Computed properties of CdHg4Se5 (Imm2)

This crystal was derived from CdHg4Te5 (Imm2; itself made from HgTe by substitution) by replacing Te by Se.

Structure relaxed by r2SCAN in the program VASP. Also run on that structure: the hybrid PBE0 (VASP). Relaxed separately: PBEsol (VASP).

Computing times, on virtual CPUs of a shared Intel Xeon server
Method | k-points | One run
r2SCAN (VASP) | 5×5×5 | not given
PBEsol (VASP) | 5×5×5 | not given
r2SCAN+D3(BJ) (GPAW) | 5×5×5 | 28 min on 8 CPUs
PBE0 (VASP) | 3×3×3 | not given
One run is the wall time to compute the 10-atom cell from scratch, at fixed geometry with those k-points, plus any analysis of its bands, orbitals and charges, which differs between methods.

Spin-orbit coupling is left out of the properties listed below, though the crystal holds Hg.

The crystal is orthorhombic (Imm2). Its primitive cell in POSCAR format:
CdHg4Se5
1.0
-4.3793 0 0
0 0 -6.171
2.1896 -10.9306 -3.0855
Cd Se Hg
1 5 4
Direct
0.5 0.5007 0
0 0.7457 0
0.7999 0.9511 0.5999
0.5992 0.1516 0.1985
0.4008 0.3501 0.8015
0.2001 0.551 0.4001
0.3005 0.6999 0.6009
0.0997 0.8999 0.1994
0.9003 0.0993 0.8006
0.6995 0.3008 0.3991

Cd has 4 Se at 2.66 Å; Hg has 4 Se at 2.68 Å.

At 0 K, PBEsol finds no imaginary vibration at the zone centre.

Property | Method and value
Band gap (eV) | r2SCAN gives 0.00, PBE0 gives 0.58, PBEsol gives 0.00
Formation energy (eV/atom) | r2SCAN gives −0.339, PBEsol gives −0.268
Volume per atom (Å³) | r2SCAN gives 29.54, PBEsol gives 28.87
Bulk modulus (GPa) | r2SCAN gives 50, PBEsol gives 52
Shear modulus (GPa) | r2SCAN gives 14, PBEsol gives 14
Debye temperature from elasticity (K) | r2SCAN gives 149, PBEsol gives 152

It has no band gap in r2SCAN.